Ti5MoN6 (C2/m)

The starting structure is that of TiN (Fm-3m), with 1/6 of the Ti replaced by Mo in one ordered arrangement.

Method
We optimised the atoms and lattice with plane-wave r2SCAN in VASP, keeping the symmetry. For comparison we relaxed it with PBEsol (VASP) and the machine-learned potential PET-OMat-S.

Computing times, on virtual CPUs of a shared Intel Xeon server
Method | k-points | One run
r2SCAN (VASP) | 8×8×6 | not given
r2SCAN (GPAW) | 8×8×6 | 18 min on 8 CPUs
PBEsol (VASP) | 8×8×6 | not given
PET-OMat-S | n/a | under 1 s on 1 CPU
One run is the wall time to compute the 12-atom cell from scratch, at fixed geometry with those k-points, plus any analysis of its bands, orbitals and charges, which differs between methods.

The density of states is a broadened average over interpolated bands, and can be 20% or more from the value at the Fermi level itself.

Structure
The crystal is monoclinic (C2/m). Its primitive cell in POSCAR format:
Ti5MoN6
1.0
4.7486 -2.1284 -0.004
4.7486 2.1284 -0.004
-1.9042 0 5.7112
N Ti Mo
6 5 1
Direct
0.8289 0.8289 0.6572
0.1718 0.1718 0.8287
0.5 0.5 0
0.8282 0.8282 0.1713
0.1711 0.1711 0.3428
0.5 0.5 0.5
0.6709 0.6709 0.8352
0.3291 0.3291 0.1648
0.6591 0.6591 0.3292
0 0 0.5
0.3409 0.3409 0.6708
0 0 0

Properties
Property | r2SCAN | PBEsol | PET-OMat-S
Formation energy (eV/atom) | −1.702 | −1.701 | −1.526
Volume per atom (Å³) | 9.62 | 9.39 | 9.69
Bulk modulus (GPa) | n/a | n/a | 269
Density of states within 0.4 eV of E_F (states/eV per atom) | 0.43 | 0.44 | n/a

It has no band gap in r2SCAN, and the states at the Fermi level are mainly Ti d and Mo d.

Stability
At 0 K, PET-OMat-S finds it unstable, with imaginary vibration at the zone centre (down to 124i cm⁻¹).